LiVH4 (I41md)

This crystal was modelled from LiVF4 (I41md) by replacing F by H.

How was it computed?
PBEsol: plane-wave DFT (VASP), gave the structure
r2SCAN: meta-GGA DFT (VASP), at the PBEsol geometry

Computing times, on virtual CPUs of a shared server
Method | k-points | One run
PBEsol (VASP) | 7×7×7 | 4.1 min on 1 CPU
r2SCAN (VASP) | 7×7×7 | 46 min on 2 CPUs
One run is the wall time to compute the 12-atom cell from scratch, at fixed geometry with those k-points, plus any analysis of its bands, orbitals and charges, which differs between methods.

A machine-learned potential finds that this structure, once disturbed, distorts and gains at least 179 meV per atom. The density of states is a broadened average over interpolated bands, and can be 20% or more from the value at the Fermi level itself. Bulk LiVH4 was computed with parallel spins. At its relaxed geometry under PBEsol, the lower of two antiparallel starts ends about 35 meV per magnetic atom lower, so the moment, gap and stability given are not the ground state's.

Where are the atoms?
data_LiVH4
_symmetry_space_group_name_H-M 'I41md'
_symmetry_Int_Tables_number 109
_cell_length_a 5.566
_cell_length_b 5.566
_cell_length_c 6.093
_cell_angle_alpha 90
_cell_angle_beta 90
_cell_angle_gamma 90
loop_
_atom_site_label
_atom_site_fract_x
_atom_site_fract_y
_atom_site_fract_z
Li1 0 0 0.4918
H1 0 0.3183 0.0123
H2 0.1789 0 0.2361
V1 0 0 0.0107

What does the calculation predict?
Band gap (eV): PBEsol gives 0.00, r2SCAN gives 0.44
Formation energy (eV/atom): PBEsol gives 0.004
Spin moment per atom (μB): PBEsol gives 0.33, r2SCAN gives 0.33
Volume per atom (Å³): PBEsol gives 7.86
Density of states within 0.4 eV of E_F (states/eV per atom): PBEsol gives 0.36

It has no band gap in PBEsol, and the states at the Fermi level are mainly V d.